Relaxed structures: W2MoS3Se3

A uniaxial stress strained a sheet of W2MoS3Se3 in its plane, at right angles to a shortest lattice vector. Positive strain is tensile. The atoms and the rest of the lattice relaxed, so that the only stress is the imposed one.

A sheet of W2MoS3Se3, -1.2% uniaxial strain in its plane, at right angles to a shortest lattice vector, relaxed in PBEsol (Quantum ESPRESSO):
9
Lattice="8.2139 -1.6071 0 0 3.2143 0 0 0 16.4251" pbc="T T F"
Se 6.453 1.607 6.493
S 1.011 1.607 6.645
S 3.703 0 6.685
Mo 1.872 0 8.21
W 7.408 0 8.186
W 4.609 1.607 8.215
S 0.984 1.607 9.75
Se 3.692 0 9.93
Se 6.487 1.607 9.89

A sheet of W2MoS3Se3, +1.2% uniaxial strain in its plane, at right angles to a shortest lattice vector, relaxed in PBEsol (Quantum ESPRESSO):
9
Lattice="8.4134 -1.5998 0 0 3.1996 0 0 0 16.4251" pbc="T T F"
Se 6.608 1.6 6.509
S 3.788 0 6.696
S 1.03 1.6 6.653
Mo 1.921 0 8.209
W 7.602 0 8.187
W 4.725 1.6 8.214
S 1.005 1.6 9.742
Se 3.779 0 9.918
Se 6.64 1.6 9.875

A sheet of W2MoS3Se3, +2.4% uniaxial strain in its plane, at right angles to a shortest lattice vector, relaxed in PBEsol (Quantum ESPRESSO):
9
Lattice="8.5132 -1.5964 0 0 3.1928 0 0 0 16.4251" pbc="T T F"
Se 6.686 1.596 6.517
S 3.831 0 6.701
S 1.04 1.596 6.657
Mo 1.945 0 8.209
W 7.698 0 8.187
W 4.783 1.596 8.214
S 1.015 1.596 9.738
Se 3.822 0 9.912
Se 6.717 1.596 9.868

A sheet of W2MoS3Se3, +2.4% uniaxial strain in its plane, at right angles to a shortest lattice vector, other dimensions held, relaxed in PBEsol (Quantum ESPRESSO):
9
Lattice="8.5132 -1.6033 0 0 3.2066 0 0 0 16.4251" pbc="T T F"
Se 6.687 1.603 6.52
S 3.832 0 6.703
S 1.04 1.603 6.659
Mo 1.944 0 8.209
W 7.698 0 8.187
W 4.781 1.603 8.214
S 1.016 1.603 9.735
Se 3.822 0 9.909
Se 6.718 1.603 9.865
